Computed properties of Y3PtPd2Sn3 (P-62m)

The starting structure is a calculated one from the Open Quantum Materials Database.

How was it computed?
Our DFT code relaxed the cell in r2SCAN, with our DFT code's soft PAW datasets, plane waves to 500 eV, Gaussian smearing of 0.1 eV. A copy was also relaxed with PBEsol (our DFT code) and the machine-learned potential PET-MAD-S 1.6.

Computing times, on virtual CPUs of a shared AMD EPYC server
Method | k-points | One run
r2SCAN (our DFT code) | 5×5×8 | 68 s on 1 CPU
r2SCAN (VASP) | 5×5×8 | not given
PBEsol (our DFT code) | 5×5×8 | 38 s on 1 CPU
r2SCAN+SOC (our DFT code) | 5×5×8 | 87 s on 2 CPUs
HSE06 (our DFT code) | 5×5×8 | 66 s on 8 CPUs
HSEsol (our DFT code) | 5×5×8 | 69 s on 8 CPUs
PET-MAD-S 1.6 | n/a | under 1 s on 1 CPU
One run is the wall time to compute the 9-atom cell from scratch, at fixed geometry with those k-points, plus any analysis of its bands, orbitals and charges, which differs between methods.

The density of states is a broadened average over interpolated bands, and can be 20% or more from the value at the Fermi level itself.

Where are the atoms?
The crystal is hexagonal (P-62m). Its primitive cell in extended XYZ format, in Å:
9
Lattice="7.5005 0 0 -3.7503 6.4956 0 0 0 4.0122" pbc="T T T"
Y -2.239 3.877 0
Y 4.477 0 0
Y 1.512 2.618 0
Pd 3.75 2.165 2.006
Pd 0 4.33 2.006
Sn -0.972 1.683 2.006
Sn 1.943 0 2.006
Sn 2.779 4.813 2.006
Pt 0 0 0

What is known of its stability?
At 0 K, PBEsol finds no imaginary vibration at the zone centre.

What does the calculation predict?
Property | Method and value
Formation energy (eV/atom) | r2SCAN gives −1.058, PBEsol gives −1.041, PET-MAD-S 1.6 gives −1.045
Volume per atom (Å³) | r2SCAN gives 21.72, PBEsol gives 21.14, PET-MAD-S 1.6 gives 21.75
Bulk modulus (GPa) | PBEsol gives 111, PET-MAD-S 1.6 gives 92
Density of states at E_F (states/eV per atom) | r2SCAN gives 0.31, PBEsol gives 0.33
Shear modulus (GPa) | PBEsol gives 52, PET-MAD-S 1.6 gives 46
Debye temperature from elasticity (K) | PBEsol gives 289, PET-MAD-S 1.6 gives 273
Highest phonon at Γ (cm⁻¹) | PBEsol gives 184, PET-MAD-S 1.6 gives 175

It has no band gap in r2SCAN. It has none in HSE06 or HSEsol either.